Relaxed structures: CeAuSn

A uniaxial stress strained CeAuSn along [0001]. Positive strain is tensile. The atoms and the rest of the lattice relaxed, so that the only stress is the imposed one.

CeAuSn (P63mc), -1% uniaxial strain along [0001], spin-polarized, relaxed in PBEsol (VASP):
{"group": "P6_3mc", "cell": {"a": 4.745, "c": 7.329}, "sites": [["Au", "2b", "1/3", "2/3", 0.0396], ["Ce", "2a", 0, 0, 0.2254], ["Sn", "2b", "1/3", "2/3", 0.453]]}

CeAuSn (P63mc), +1% uniaxial strain along [0001], spin-polarized, relaxed in PBEsol (VASP):
{"group": "P6_3mc", "cell": {"a": 4.723, "c": 7.477}, "sites": [["Au", "2b", "1/3", "2/3", 0.0401], ["Ce", "2a", 0, 0, 0.2253], ["Sn", "2b", "1/3", "2/3", 0.4526]]}

CeAuSn (P63mc), +2% uniaxial strain along [0001], spin-polarized, relaxed in PBEsol (VASP):
{"group": "P6_3mc", "cell": {"a": 4.711, "c": 7.551}, "sites": [["Au", "2b", "1/3", "2/3", 0.0402], ["Ce", "2a", 0, 0, 0.2252], ["Sn", "2b", "1/3", "2/3", 0.4525]]}

CeAuSn (P63mc), +2% uniaxial strain along [0001], other dimensions held, spin-polarized, relaxed in PBEsol (VASP):
{"group": "P6_3mc", "cell": {"a": 4.734, "c": 7.551}, "sites": [["Au", "2b", "1/3", "2/3", 0.0409], ["Ce", "2a", 0, 0, 0.2248], ["Sn", "2b", "1/3", "2/3", 0.4523]]}
